Relaxed structures: Hf4S2Se3Te3

A uniaxial stress strained Hf4S2Se3Te3 along [1-100]. Positive strain is tensile. The atoms and the rest of the lattice relaxed, so that the only stress is the imposed one.

Hf4S2Se3Te3 (P3m1), -2% uniaxial strain along [1-100], relaxed in PBE+D3(BJ) (VASP):
{"group": "Cm", "cell": {"a": 6.355, "b": 3.758, "c": 25.053, "beta": 90.5}, "sites": [["Hf", "2a", 0.0003, 0, 0.5065], ["Hf", "2a", 0.0009, 0, 0.0153], ["Hf", "2a", 0.4993, 0.5, 0.7362], ["Hf", "2a", 0.4999, 0.5, 0.2469], ["S", "2a", 0.1663, 0.5, 0.0682], ["S", "2a", 0.3338, 0, 0.6832], ["Se", "2a", 0.1664, 0.5, 0.5681], ["Se", "2a", 0.1668, 0.5, 0.3103], ["Se", "2a", 0.3334, 0, 0.1836], ["Te", "2a", 0.1672, 0.5, 0.813], ["Te", "2a", 0.3329, 0, 0.9385], ["Te", "2a", 0.3331, 0, 0.4301]]}

Hf4S2Se3Te3 (P3m1), -1% uniaxial strain along [1-100], relaxed in PBE+D3(BJ) (VASP):
{"group": "Cm", "cell": {"a": 6.42, "b": 3.751, "c": 25.005, "beta": 90.24}, "sites": [["Hf", "2a", 0.0001, 0, 0.5066], ["Hf", "2a", 0.0004, 0, 0.0153], ["Hf", "2a", 0.4997, 0.5, 0.7363], ["Hf", "2a", 0.4999, 0.5, 0.2468], ["S", "2a", 0.1664, 0.5, 0.068], ["S", "2a", 0.3336, 0, 0.6834], ["Se", "2a", 0.1665, 0.5, 0.568], ["Se", "2a", 0.1667, 0.5, 0.3102], ["Se", "2a", 0.3334, 0, 0.1837], ["Te", "2a", 0.1669, 0.5, 0.8129], ["Te", "2a", 0.3331, 0, 0.9386], ["Te", "2a", 0.3333, 0, 0.4303]]}

Hf4S2Se3Te3 (P3m1), +1% uniaxial strain along [1-100], relaxed in PBE+D3(BJ) (VASP):
{"group": "Cm", "cell": {"a": 6.549, "b": 3.737, "c": 24.9, "beta": 90.22}, "sites": [["Hf", "2a", 0.0002, 0, 0.5065], ["Hf", "2a", 0.0003, 0, 0.0153], ["Hf", "2a", 0.4997, 0.5, 0.7363], ["Hf", "2a", 0.4999, 0.5, 0.2469], ["S", "2a", 0.1669, 0.5, 0.6839], ["S", "2a", 0.333, 0, 0.0675], ["Se", "2a", 0.1667, 0.5, 0.184], ["Se", "2a", 0.3332, 0, 0.5676], ["Se", "2a", 0.3333, 0, 0.3099], ["Te", "2a", 0.1665, 0.5, 0.9388], ["Te", "2a", 0.1668, 0.5, 0.4307], ["Te", "2a", 0.3334, 0, 0.8127]]}

Hf4S2Se3Te3 (P3m1), +2% uniaxial strain along [1-100], relaxed in PBE+D3(BJ) (VASP):
{"group": "Cm", "cell": {"a": 6.614, "b": 3.73, "c": 24.842, "beta": 90.44}, "sites": [["Hf", "2a", 0.0003, 0, 0.0152], ["Hf", "2a", 0.0004, 0, 0.5066], ["Hf", "2a", 0.4996, 0.5, 0.7363], ["Hf", "2a", 0.4999, 0.5, 0.2468], ["S", "2a", 0.1673, 0.5, 0.6842], ["S", "2a", 0.3326, 0, 0.0672], ["Se", "2a", 0.1666, 0.5, 0.1841], ["Se", "2a", 0.3332, 0, 0.5675], ["Se", "2a", 0.3333, 0, 0.3097], ["Te", "2a", 0.1662, 0.5, 0.9388], ["Te", "2a", 0.1671, 0.5, 0.4308], ["Te", "2a", 0.3336, 0, 0.8127]]}

Hf4S2Se3Te3 (P3m1), +2% uniaxial strain along [1-100], other dimensions held, relaxed in PBE+D3(BJ) (VASP):
{"group": "Cm", "cell": {"a": 6.614, "b": 3.744, "c": 24.955, "beta": 90.0}, "sites": [["Hf", "2a", 0.0002, 0, 0.2469], ["Hf", "2a", 0.0005, 0, 0.7363], ["Hf", "2a", 0.4994, 0.5, 0.0152], ["Hf", "2a", 0.5, 0.5, 0.5065], ["S", "2a", 0.1693, 0.5, 0.6846], ["S", "2a", 0.3306, 0, 0.0668], ["Se", "2a", 0.1685, 0.5, 0.1845], ["Se", "2a", 0.3313, 0, 0.5671], ["Se", "2a", 0.3323, 0, 0.3094], ["Te", "2a", 0.1669, 0.5, 0.9392], ["Te", "2a", 0.168, 0.5, 0.4312], ["Te", "2a", 0.3329, 0, 0.8123]]}
